Relaxed structures from a DFT study of Zr on Si's site in Si3N4 (P63/m)

They can include metastable forms and reference structures, such as a clean host or a free molecule. Learned potentials proposed many of the starting structures, and made any amorphous part.

A periodic cell (N48Si35Zr, charge -3, net moment 1 μB), relaxed in DD-RSH-CAM:
84
Lattice="3.8028 -6.5866 5.8122 -7.6055 0 5.8122 -3.8028 -6.5866 -5.8122" pbc="T T T"
N -2.761 -8.712 -2.169
N -6.239 -6.388 -2.147
N -2.446 -4.652 -2.07
Si -4.019 -3.912 -2.077
N -1.102 -11.054 -0.983
N -8.956 -6.703 -0.806
Si -3.585 -9.227 -0.723
N -5.177 -8.527 -0.715
N -1.361 -6.805 -0.662
Si -6.233 -5.395 -0.714
Si -1.57 -5.089 -0.681
N -1.354 -1.92 -0.729
N -4.812 -4.394 -0.626
Zr 0.032 -10.956 0.745
N -7.658 -8.682 0.697
N -2.769 -8.749 0.729
Si -6.078 -8.068 0.731
N -6.174 -6.337 0.73
N -3.762 -2.176 0.734
Si -2.176 -1.463 0.733
N 0.071 -8.723 0.779
Si -1.307 -7.779 0.763
Si -9.245 -7.392 0.804
N -2.406 -4.611 0.767
Si -3.992 -3.901 0.778
N -10.454 -6.09 1.177
N -3.839 -10.956 2.123
Si -2.463 -11.978 2.246
Si -3.593 -9.244 2.17
N -5.172 -8.513 2.168
N -1.397 -6.783 2.199
Si -6.28 -5.421 2.19
Si 1.405 -5.391 2.155
Si -9.281 -5.193 2.231
Si -1.567 -5.065 2.193
N -7.651 -4.373 2.182
N -4.841 -4.389 2.195
N 0.01 -4.359 2.194
Si -7.396 -2.674 2.185
Si 0.233 -2.634 2.186
N -1.365 -1.94 2.194
N -8.587 -6.807 2.372
N -1.188 -10.923 2.46
N -6.224 -11.202 3.444
Si -7.782 -10.513 3.547
N -2.792 -8.704 3.623
Si -5.982 -8.083 3.642
Si 1.591 -8.095 3.62
Si -1.359 -7.739 3.633
N 1.33 -6.39 3.581
N -2.437 -4.612 3.614
Si -4.021 -3.889 3.62
N -6.567 -2.157 3.633
N -3.791 -2.188 3.599
Si -2.214 -1.503 3.648
Si -5.156 -1.113 3.638
N -7.533 -8.825 3.702
N 0.015 -8.78 3.693
Si -8.877 -7.768 3.702
N -6.126 -6.351 3.654
Si -5.448 -11.51 5.011
N -3.769 -10.918 5.007
Si 1.339 -5.415 5.016
Si -3.572 -9.225 5.08
N -5.118 -8.473 5.092
N -1.393 -6.781 5.084
Si -6.194 -5.397 5.085
Si -1.61 -5.05 5.059
N -7.594 -4.372 5.102
N -0.031 -4.364 5.062
N -4.826 -4.349 5.057
Si -7.373 -2.649 5.095
N -2.762 -8.756 6.543
Si -6.004 -8.074 6.543
Si -1.358 -7.748 6.529
N -6.143 -6.328 6.527
N 1.441 -6.31 6.54
N -2.461 -4.59 6.463
Si -4.034 -3.781 6.491
N -6.579 -2.176 6.547
N -1.38 -6.792 7.948
Si -1.603 -5.068 7.885
N -4.825 -4.356 7.909
N -5.133 -8.482 8.001

A periodic cell (N48Si35Zr, charge +1, net moment 1 μB), relaxed in DD-RSH-CAM:
84
Lattice="3.8028 -6.5866 5.8122 -7.6055 0 5.8122 -3.8028 -6.5866 -5.8122" pbc="T T T"
N -2.788 -8.764 -2.174
N -2.41 -4.599 -2.183
N -6.271 -6.44 -2.121
Si -4.025 -3.965 -2.098
N -1.161 -11.086 -0.974
N -1.388 -1.957 -0.75
Si -3.591 -9.298 -0.735
N -5.157 -8.562 -0.704
N -8.987 -6.819 -0.736
N -1.464 -6.752 -0.735
Si -6.211 -5.453 -0.701
Si -1.58 -5.018 -0.726
N -4.799 -4.442 -0.654
Zr -0.346 -10.527 0.731
N -2.701 -8.852 0.732
N -7.589 -8.783 0.748
N 0.061 -8.486 0.722
Si -6.004 -8.107 0.739
Si -8.973 -7.745 0.729
Si -1.473 -7.613 0.73
N -2.398 -4.584 0.738
N -3.791 -2.195 0.696
Si -2.203 -1.513 0.72
N -6.189 -6.39 0.751
Si -3.992 -3.911 0.759
N -3.852 -10.998 2.174
Si -3.596 -9.299 2.196
N -5.167 -8.556 2.192
N -8.98 -6.822 2.204
N -1.471 -6.756 2.195
Si -6.197 -5.435 2.188
Si 1.393 -5.39 2.169
Si -9.137 -5.097 2.2
Si -1.58 -5.023 2.195
N -7.568 -4.393 2.207
N -4.801 -4.417 2.188
N 0.011 -4.368 2.186
Si -7.367 -2.685 2.182
Si 0.212 -2.652 2.174
N -1.374 -1.957 2.181
Si -2.528 -12.089 2.25
N -1.161 -11.101 2.429
N -0.02 -8.824 3.509
N -6.232 -11.224 3.631
Si -7.816 -10.525 3.561
N -2.785 -8.775 3.63
Si 1.581 -8.128 3.596
Si -1.398 -7.75 3.618
N -6.186 -6.375 3.645
N 1.314 -6.429 3.563
N -2.424 -4.605 3.638
Si -4.002 -3.908 3.622
N -6.579 -2.166 3.629
N -3.792 -2.212 3.617
Si -5.164 -1.17 3.626
Si -5.991 -8.091 3.65
Si -8.999 -7.748 3.653
Si -2.209 -1.549 3.652
N -7.596 -8.795 3.768
Si 1.28 -5.496 5.015
Si -5.342 -11.691 5.065
N -3.77 -10.984 5.064
Si -3.568 -9.279 5.088
N -5.14 -8.534 5.091
N -1.401 -6.814 5.072
Si -6.204 -5.378 5.064
Si -1.62 -5.088 5.084
N -7.596 -4.364 5.086
N -4.816 -4.369 5.055
N -0.043 -4.412 5.086
Si -7.394 -2.646 5.078
N -6.102 -11.284 6.54
N -2.771 -8.775 6.538
Si -5.863 -7.957 6.531
Si -1.374 -7.755 6.531
N 1.416 -6.365 6.535
N -6.096 -6.28 6.519
N -2.452 -4.648 6.527
Si -4.008 -3.904 6.502
N -6.592 -2.15 6.535
N -4.815 -4.377 7.938
N -5.147 -8.541 7.974
N -1.394 -6.808 7.981
Si -1.626 -5.092 7.979

A periodic cell (N48Si35Zr, charge +2), relaxed in DD-RSH-CAM:
84
Lattice="3.8028 -6.5866 5.8122 -7.6055 0 5.8122 -3.8028 -6.5866 -5.8122" pbc="T T T"
N -2.808 -8.753 -2.181
N -6.281 -6.442 -2.151
N -2.406 -4.536 -2.196
N -1.17 -11.057 -0.912
Si -3.659 -9.281 -0.775
N -1.519 -6.741 -0.78
Si -1.551 -5.005 -0.801
N -5.199 -8.549 -0.714
N -9.041 -6.744 -0.699
Si -6.237 -5.462 -0.727
N -4.809 -4.464 -0.702
N -1.367 -1.999 -0.732
Zr -0.807 -9.983 0.725
N -2.816 -8.661 0.718
Si -6.051 -8.111 0.735
Si -9.001 -7.718 0.733
Si -2.21 -7.006 0.725
N -6.21 -6.389 0.738
N -2.498 -4.949 0.738
Si -4.051 -3.976 0.748
N -3.751 -2.276 0.702
Si -2.192 -1.532 0.718
N -7.634 -8.786 0.755
N -3.842 -10.985 2.144
Si -2.507 -12.09 2.217
Si -3.647 -9.286 2.22
N -5.192 -8.538 2.186
N -9.046 -6.752 2.175
N -1.498 -6.75 2.22
Si 1.372 -5.478 2.167
Si -6.243 -5.448 2.191
Si -9.177 -5.01 2.18
N -4.819 -4.456 2.203
N -7.584 -4.373 2.207
N 0.013 -4.391 2.172
Si -7.266 -2.68 2.221
Si 0.214 -2.669 2.171
N -1.391 -2.016 2.179
N -1.14 -11.093 2.345
Si -1.557 -5.016 2.277
N 0.023 -8.815 3.474
N -6.235 -11.182 3.612
Si -7.844 -10.535 3.59
N -2.702 -8.822 3.58
Si 1.637 -8.122 3.604
Si -1.346 -7.767 3.613
Si -9.008 -7.741 3.62
N -6.271 -6.388 3.636
N 1.286 -6.435 3.601
N -3.813 -2.215 3.648
Si -2.236 -1.556 3.635
Si -0.233 -10.536 3.651
Si -5.994 -8.09 3.659
N -2.438 -4.587 3.669
Si -4.045 -3.918 3.655
N -6.49 -2.227 3.688
Si -5.158 -1.137 3.664
N -7.617 -8.788 3.765
Si -5.379 -11.6 5.05
N -3.777 -10.967 5.05
N -4.927 -8.367 4.995
Si 1.287 -5.496 5.041
Si -3.472 -9.275 5.057
N -1.384 -6.83 5.079
Si -6.232 -5.471 5.096
Si -1.629 -5.101 5.112
N -4.836 -4.453 5.091
N -7.589 -4.389 5.126
N -0.048 -4.396 5.105
Si -7.363 -2.668 5.097
N -6.162 -10.983 6.523
N -6.558 -9.567 6.533
N -2.685 -8.831 6.54
Si -5.618 -8.105 6.537
Si -1.319 -7.777 6.542
N -6.238 -6.482 6.532
N 1.349 -6.41 6.533
N -2.463 -4.643 6.539
Si -4.037 -3.925 6.526
N -6.589 -2.161 6.551
N -1.39 -6.815 7.993
Si -1.626 -5.093 7.976
N -4.841 -4.443 7.951
N -4.914 -8.362 8.071

A periodic cell (N48Si35Zr, charge +1, net moment 1 μB), relaxed in DD-RSH-CAM:
84
Lattice="3.8028 -6.5866 5.8122 -7.6055 0 5.8122 -3.8028 -6.5866 -5.8122" pbc="T T T"
N -2.803 -8.775 -2.169
N -2.391 -4.511 -2.183
Si -1.426 -7.715 -2.142
N -6.27 -6.448 -2.133
N -1.168 -11.07 -0.919
Si -3.647 -9.335 -0.765
N -5.183 -8.572 -0.707
N -9.044 -6.746 -0.692
N -1.58 -6.73 -0.729
Si -6.217 -5.456 -0.717
Si -1.565 -4.993 -0.75
N -4.797 -4.445 -0.689
N -1.357 -1.981 -0.735
Zr -0.798 -10.015 0.734
N -2.764 -8.856 0.718
Si -6.031 -8.11 0.736
Si -8.996 -7.716 0.75
Si -2.478 -7.077 0.725
N -6.221 -6.39 0.741
N -2.41 -4.634 0.739
Si -4.013 -3.927 0.747
N -3.772 -2.221 0.698
Si -2.192 -1.535 0.72
N -7.623 -8.781 0.757
Si -2.5 -12.107 2.228
N -3.852 -11.03 2.167
Si -3.639 -9.339 2.208
N -5.184 -8.566 2.183
N -9.056 -6.75 2.195
N -1.556 -6.743 2.165
Si 1.373 -5.477 2.164
Si -6.22 -5.44 2.185
Si -9.17 -5.005 2.202
Si -1.571 -5.008 2.225
N -7.571 -4.375 2.206
N -4.81 -4.432 2.192
N 0.022 -4.398 2.18
Si -7.262 -2.682 2.22
Si 0.219 -2.677 2.178
N -1.375 -1.992 2.185
N -1.13 -11.116 2.364
N 0.012 -8.804 3.457
N -6.24 -11.177 3.619
Si -7.849 -10.52 3.592
N -2.703 -8.844 3.565
Si 1.633 -8.129 3.6
Si -1.373 -7.747 3.56
N -6.245 -6.386 3.627
N 1.294 -6.442 3.594
Si -4.032 -3.915 3.646
Si -2.218 -1.561 3.645
Si -0.225 -10.529 3.661
Si -5.988 -8.092 3.651
N -2.431 -4.574 3.652
N -6.487 -2.227 3.69
N -3.804 -2.208 3.651
Si -5.156 -1.139 3.666
N -7.623 -8.771 3.772
Si -3.468 -9.277 5.047
N -4.922 -8.369 4.988
Si 1.29 -5.51 5.037
Si -5.374 -11.6 5.055
N -3.769 -10.97 5.053
N -1.42 -6.835 5.052
Si -6.224 -5.468 5.088
Si -1.642 -5.111 5.089
N -7.577 -4.396 5.112
N -4.826 -4.447 5.085
N -0.059 -4.44 5.089
Si -7.363 -2.676 5.1
N -6.149 -10.98 6.532
N -6.551 -9.563 6.524
N -2.697 -8.824 6.535
Si -5.613 -8.106 6.532
Si -1.341 -7.76 6.525
N -6.215 -6.479 6.526
N 1.362 -6.409 6.536
N -2.462 -4.649 6.533
Si -4.031 -3.92 6.522
N -6.582 -2.165 6.555
N -4.834 -4.44 7.948
N -1.417 -6.82 7.993
Si -1.639 -5.103 7.979
N -4.912 -8.367 8.069

A periodic cell (N48Si35Zr, charge -4), relaxed in HSE06:
84
Lattice="3.8028 -6.5866 5.8122 -7.6055 0 5.8122 -3.8028 -6.5866 -5.8122" pbc="T T T"
N -3.528 -6.345 -5.074
N -2.753 -8.718 -2.193
N -6.248 -6.394 -2.133
Si -4.001 -3.914 -2.075
N -2.406 -4.572 -1.989
N -1.192 -10.92 -1.01
N -8.949 -6.697 -0.763
Si -3.541 -9.237 -0.731
N -5.103 -8.489 -0.719
N -1.37 -6.805 -0.696
Si -6.233 -5.403 -0.694
N -1.337 -1.945 -0.724
Si -1.552 -5.092 -0.643
N -4.805 -4.398 -0.614
Zr -0.006 -11.033 0.733
N -7.5 -8.801 0.7
N -2.733 -8.765 0.73
Si -6.032 -8.087 0.735
Si -1.275 -7.797 0.731
Si -9.724 -7.201 0.739
N -3.724 -2.18 0.741
Si -2.133 -1.436 0.736
N 0.103 -8.728 0.76
N -6.163 -6.338 0.753
N -2.389 -4.625 0.801
Si -3.964 -3.898 0.783
N -3.84 -10.949 2.153
Si -3.558 -9.245 2.179
N -5.104 -8.474 2.185
N -1.379 -6.803 2.186
N -8.947 -6.69 2.239
Si -6.236 -5.402 2.194
Si -1.552 -5.088 2.216
Si -9.259 -4.92 2.239
N -4.804 -4.388 2.206
N 0.026 -4.392 2.213
N -7.569 -4.323 2.246
Si 0.245 -2.673 2.183
Si -7.333 -2.631 2.205
N -1.347 -1.956 2.198
Si -2.471 -11.988 2.25
N -1.189 -10.937 2.48
N -6.234 -11.155 3.474
Si -7.814 -10.455 3.54
N -7.56 -8.744 3.622
N -2.758 -8.715 3.636
Si -5.975 -8.082 3.628
Si 1.617 -8.111 3.63
Si -8.932 -7.696 3.605
Si -1.329 -7.75 3.627
N -6.169 -6.354 3.644
N 1.364 -6.403 3.596
N -2.419 -4.633 3.635
Si -3.992 -3.894 3.64
N -3.758 -2.196 3.616
N 0.037 -8.785 3.679
N -6.531 -2.148 3.667
Si -2.179 -1.508 3.662
Si -5.115 -1.115 3.69
Si -5.456 -11.511 5.041
N -3.768 -10.914 5.042
Si 1.343 -5.401 5.021
Si -3.547 -9.223 5.089
N -5.108 -8.483 5.086
N -1.355 -6.801 5.077
Si -6.181 -5.408 5.091
Si -1.591 -5.082 5.078
N -7.576 -4.391 5.126
N -4.798 -4.391 5.056
N -0.037 -4.362 5.066
Si -7.359 -2.678 5.107
N -2.727 -8.731 6.549
Si -5.984 -8.079 6.544
Si -1.306 -7.735 6.547
N -6.119 -6.339 6.532
N 1.319 -6.31 6.54
N -2.454 -4.716 6.484
Si -3.979 -3.822 6.496
N -6.526 -2.273 6.55
Si -1.601 -5.081 7.924
N -4.805 -4.383 7.905
N -5.098 -8.488 8.003
N -1.354 -6.802 7.996
Si -6.172 -5.407 7.98

A periodic cell (N48Si35Zr, charge -4), relaxed in DD-RSH-CAM:
84
Lattice="3.8028 -6.5866 5.8122 -7.6055 0 5.8122 -3.8028 -6.5866 -5.8122" pbc="T T T"
N -3.494 -6.334 -5.07
N -2.761 -8.721 -2.192
N -6.247 -6.392 -2.13
Si -3.998 -3.916 -2.073
N -2.405 -4.571 -1.981
N -1.174 -10.936 -1.011
N -8.949 -6.703 -0.771
Si -3.549 -9.238 -0.731
N -5.11 -8.494 -0.721
N -1.376 -6.805 -0.696
Si -6.229 -5.399 -0.693
N -1.347 -1.94 -0.726
Si -1.551 -5.091 -0.64
N -4.8 -4.397 -0.612
Zr 0.031 -11.047 0.735
N -7.492 -8.809 0.702
N -2.74 -8.765 0.73
Si -6.031 -8.085 0.736
Si -1.284 -7.791 0.733
Si -9.702 -7.209 0.74
N -3.731 -2.178 0.741
Si -2.143 -1.435 0.736
N 0.097 -8.712 0.76
N -6.161 -6.335 0.754
N -2.386 -4.623 0.804
Si -3.961 -3.899 0.784
N -3.833 -10.952 2.154
Si -3.564 -9.246 2.179
N -5.111 -8.479 2.188
N -1.386 -6.802 2.19
N -8.943 -6.697 2.247
Si -6.231 -5.399 2.196
Si -1.55 -5.088 2.217
N -4.796 -4.389 2.207
N 0.024 -4.388 2.212
N -7.565 -4.324 2.248
Si 0.235 -2.668 2.182
Si -7.345 -2.632 2.204
N -1.356 -1.951 2.198
Si -2.462 -11.986 2.255
Si -9.254 -4.931 2.253
N -1.174 -10.949 2.481
N -6.229 -11.159 3.463
Si -7.807 -10.46 3.539
N -7.563 -8.747 3.625
N -2.765 -8.717 3.636
Si -5.981 -8.079 3.63
Si 1.608 -8.105 3.628
Si -1.336 -7.753 3.628
Si -8.937 -7.702 3.609
N -6.166 -6.35 3.645
N 1.361 -6.399 3.592
N -2.414 -4.632 3.636
Si -3.987 -3.894 3.639
N -3.763 -2.196 3.616
N 0.032 -8.785 3.679
N -6.542 -2.147 3.664
Si -2.186 -1.504 3.662
Si -5.123 -1.12 3.686
Si -5.453 -11.521 5.026
N -3.766 -10.915 5.039
Si 1.351 -5.398 5.017
Si -3.557 -9.224 5.088
N -5.115 -8.481 5.087
N -1.36 -6.804 5.078
Si -6.179 -5.401 5.09
Si -1.584 -5.083 5.076
N -7.577 -4.388 5.125
N -4.793 -4.39 5.055
N -0.03 -4.365 5.065
Si -7.37 -2.672 5.107
N -2.738 -8.732 6.548
Si -5.991 -8.069 6.543
Si -1.317 -7.74 6.545
N -6.121 -6.33 6.53
N 1.335 -6.304 6.54
N -2.441 -4.706 6.48
Si -3.975 -3.83 6.496
N -6.545 -2.261 6.549
Si -1.594 -5.082 7.918
N -4.801 -4.383 7.905
N -5.107 -8.486 8.002
N -1.357 -6.805 7.99
Si -6.172 -5.4 7.977
